Relaxed structures: SiGe

A uniaxial stress strained SiGe along [010]. Positive strain is tensile. The atoms and the rest of the lattice relaxed, so that the only stress is the imposed one.

SiGe (Ama2), -2% uniaxial strain along [010], relaxed in PBEsol (GPAW):
{"group": "Ama2", "cell": {"a": 3.955, "b": 10.882, "c": 7.907}, "sites": [["Ge", "4b", 0.25, 0.0642, 0.9345], ["Ge", "4b", 0.25, 0.1889, 0.1906], ["Si", "4b", 0.25, 0.0609, 0.4407], ["Si", "4b", 0.25, 0.1862, 0.6843]]}

SiGe (Ama2), -1% uniaxial strain along [010], relaxed in PBEsol (GPAW):
{"group": "Ama2", "cell": {"a": 3.943, "b": 10.993, "c": 7.883}, "sites": [["Ge", "4b", 0.25, 0.0641, 0.9345], ["Ge", "4b", 0.25, 0.189, 0.1906], ["Si", "4b", 0.25, 0.0609, 0.4406], ["Si", "4b", 0.25, 0.1861, 0.6843]]}

SiGe (Ama2), +1% uniaxial strain along [010], relaxed in PBEsol (GPAW):
{"group": "Ama2", "cell": {"a": 3.921, "b": 11.215, "c": 7.838}, "sites": [["Ge", "4b", 0.25, 0.0641, 0.9346], ["Ge", "4b", 0.25, 0.1891, 0.1905], ["Si", "4b", 0.25, 0.061, 0.4405], ["Si", "4b", 0.25, 0.1859, 0.6843]]}

SiGe (Ama2), +2% uniaxial strain along [010], relaxed in PBEsol (GPAW):
{"group": "Ama2", "cell": {"a": 3.911, "b": 11.326, "c": 7.817}, "sites": [["Ge", "4b", 0.25, 0.064, 0.9347], ["Ge", "4b", 0.25, 0.1892, 0.1905], ["Si", "4b", 0.25, 0.061, 0.4405], ["Si", "4b", 0.25, 0.1858, 0.6843]]}

SiGe (Ama2), +2% uniaxial strain along [010], other dimensions held, relaxed in PBEsol (GPAW):
{"group": "Ama2", "cell": {"a": 3.932, "b": 11.326, "c": 7.86}, "sites": [["Ge", "4b", 0.25, 0.064, 0.9346], ["Ge", "4b", 0.25, 0.1892, 0.1905], ["Si", "4b", 0.25, 0.061, 0.4405], ["Si", "4b", 0.25, 0.1859, 0.6844]]}
